Zr5Co2SiGe3 (P3m1)

This crystal was derived from Ni5Co2SiGe3 (P3m1; itself made from Ni7Ge4 by substitution) by replacing Ni by Zr.

VASP relaxed the cell in PBEsol, with PBE PAW potentials (Si, Co, Ge_d, Zr_sv), a 500 eV cutoff, Gaussian smearing of 0.1 eV. That geometry also served for v2-sregTM (VASP) and r2SCAN (GPAW).

Computing times, on virtual CPUs of a shared Intel Xeon server
Method | k-points | One run
PBEsol (VASP) | 8×8×3 | not given
v2-sregTM (VASP) | 8×8×3 | not given
r2SCAN (GPAW) | 8×8×3 | 17 min on 8 CPUs
One run is the wall time to compute the 11-atom cell from scratch, at fixed geometry with those k-points, plus any analysis of its bands, orbitals and charges, which differs between methods.

An atom moved by 0.9 Å as the cell relaxed, so its bonds may not be those that it was built with. A machine-learned potential finds that this structure, once disturbed, distorts and gains at least 287 meV per atom. v2-sregTM is a simplified and regularised form of Tao and Mo's meta-GGA. The density of states is a broadened average over interpolated bands, and can be 20% or more from the value at the Fermi level itself. The spins were started parallel, and another order may lie lower.

The crystal is trigonal (P3m1). Its primitive cell in fractional coordinates:
a, b, c = 4.306, 4.306, 12.434 Å; α, β, γ = 90°, 90°, 120°
Si 0.3333 0.6667 0.9912
Co 0 0 0.6438
Co 0.6667 0.3333 0.5239
Zr 0 0 0.4085
Zr 0 0 0.8636
Zr 0 0 0.0881
Zr 0.3333 0.6667 0.2325
Zr 0.3333 0.6667 0.6937
Ge 0.6667 0.3333 0.3107
Ge 0.6667 0.3333 0.7569
Ge 0.3333 0.6667 0.4872

Property | Method and value
Formation energy (eV/atom) | PBEsol gives −0.269
Spin moment per atom (μB) | PBEsol gives 0.08, v2-sregTM gives 0.10, r2SCAN gives 0.10
Volume per atom (Å³) | PBEsol gives 18.15
Density of states within 0.4 eV of E_F (states/eV per atom) | PBEsol gives 0.72, v2-sregTM gives 0.64, r2SCAN gives 0.60

It has no band gap in PBEsol, and the states at the Fermi level are mainly Zr d and Co d. The machine-learned potential MACE-MPA-0 has no result, as it relaxes the crystal to another structure.